Computed properties of Bi2Sb2Se3Te3 (P2/m)

The starting structure is that of Bi2Te3 (R-3m), with 1/2 of the Bi replaced by Sb and 1/2 of the Te replaced by Se in one ordered arrangement.

How was it computed?
HSE06+D3: hybrid DFT (VASP), gave the structure
r2SCAN+D3(BJ): meta-GGA DFT (our DFT code), relaxed for itself
HISS+SOC: hybrid DFT (our DFT code), at the HSE06+D3 geometry

Computing times, on virtual CPUs of a shared AMD EPYC server
Method | k-points | One run
HSE06+D3 (VASP) | 2×4×2 | not given
r2SCAN+D3(BJ) (our DFT code) | 4×6×3 | 79 s on 1 CPU
r2SCAN (VASP) | 4×6×3 | not given
HISS+SOC (our DFT code) | 2×4×2 | 5.7 min on 6 CPUs
One run is the wall time to compute the 10-atom cell from scratch, at fixed geometry with those k-points, plus any analysis of its bands, orbitals and charges, which differs between methods. Semilocal runs correct the energies, forces and stresses of HSE06+D3 (VASP) and HISS+SOC (our DFT code) for a coarse k-mesh, and a single run's time leaves them out.

HSE06+D3 (VASP): In tests on layered crystals, this functional mostly had a layer's own lattice within 1%, but put the layers 2 to 3% too far apart. HISS is a doubly range-separated hybrid on PBE, with exact exchange only at middle range. The HSE06+D3 k-mesh is coarse, which can put its gap about 0.05 eV off.

Where are the atoms?
{"space_group": "P2/m (No. 10)", "abc_angstrom": [7.231, 4.186, 10.389], "angles": [90, 102.64, 90], "sites": [["Se", "2n", 0.2835, 0.5, 0.3297], ["Se", "1e", 0.5, 0.5, 0], ["Sb", "2m", 0.3954, 0, 0.1849], ["Te", "2m", 0.2301, 0, 0.6242], ["Te", "1a", 0, 0, 0], ["Bi", "2n", 0.1086, 0.5, 0.7985]]}

What is known of its stability?
At 0 K, rVV10 in our DFT code finds no imaginary vibration at the zone centre.

What does the calculation predict?
Method | Band gap (eV) | Formation energy (eV/atom) | Volume per atom (Å³)
HSE06+D3 | 0.33 | n/a | 30.69
r2SCAN+D3(BJ) | 0.15 | −0.252 | 30.92
HISS+SOC | 0.13 | n/a | n/a

In HSE06+D3 the valence edge is mainly Te p, Se p and Sb s; the conduction edge is mainly Sb p and Bi p.

What has been measured?
A sample of this composition has been made, with a cell that fits R-3m (Fan et al., 2016).